Monoclinic Pt3Se4 from first principles

This crystal was derived from Pd3Te4 (C2/m) by replacing Te by Se, then replacing Pd by Pt.

The geometry is from r2SCAN (our DFT code, 500 eV cutoff) under symmetry constraints. Values from the hybrid HSE06 (our DFT code), PBEsol (our DFT code) and the machine-learned potential MACE-MPA-0 follow a separate relaxation.

Computing times, on virtual CPUs of a shared AMD EPYC server
Method | k-points | One run
r2SCAN (our DFT code) | 9×9×9 | 1.7 min on 2 CPUs
r2SCAN (VASP) | 9×9×9 | not given
PBEsol (our DFT code) | 9×9×9 | 2 min on 1 CPU
r2SCAN+rVV10 (our DFT code) | 9×9×9 | 92 s on 4 CPUs
HSE06 (our DFT code) | 7×7×7 | 78 s on 8 CPUs
HSE12s (our DFT code) | 7×7×7 | 91 s on 8 CPUs
MACE-MPA-0 | n/a | under 1 s on 1 CPU
One run is the wall time to compute the 7-atom cell from scratch, at fixed geometry with those k-points, plus any analysis of its bands, orbitals and charges, which differs between methods.

HSE06 tends to make a metal's bands too wide and its moments too large, so a GGA is often nearer to measurement. The density of states is a broadened average over interpolated bands, and can be 20% or more from the value at the Fermi level itself.

Property | Method and value
Formation energy (eV/atom) | r2SCAN gives −0.218, HSE06 gives −0.248, PBEsol gives −0.207, MACE-MPA-0 gives −0.186
Volume per atom (Å³) | r2SCAN gives 20.18, HSE06 gives 20.05, PBEsol gives 19.54, MACE-MPA-0 gives 21.06
Bulk modulus (GPa) | PBEsol gives 95
Density of states at E_F (states/eV per atom) | r2SCAN gives 0.39, HSE06 gives 0.28, PBEsol gives 0.42
Shear modulus (GPa) | PBEsol gives 22
Debye temperature from elasticity (K) | PBEsol gives 177
Highest phonon at Γ (cm⁻¹) | PBEsol gives 216, MACE-MPA-0 gives 181

It has no band gap in r2SCAN, and the states at the Fermi level are mainly Se p and Pt d. It has none in HSE06 or HSE12s either.

At 0 K, PBEsol finds no imaginary vibration at the zone centre, though MACE-MPA-0 finds it unstable against strain.

The crystal is monoclinic (C2/m). Its primitive cell in POSCAR format:
Pt3Se4
1.0
0 -3.9155 0
-6.4607 1.9577 -0.0875
-3.3426 1.9577 -5.6296
Pt Se
3 4
Direct
0 0 0
0.7371 0.753 0.7211
0.2629 0.247 0.2789
0.8764 0.21 0.5429
0.1236 0.79 0.4571
0.6382 0.2918 0.9846
0.3618 0.7082 0.0154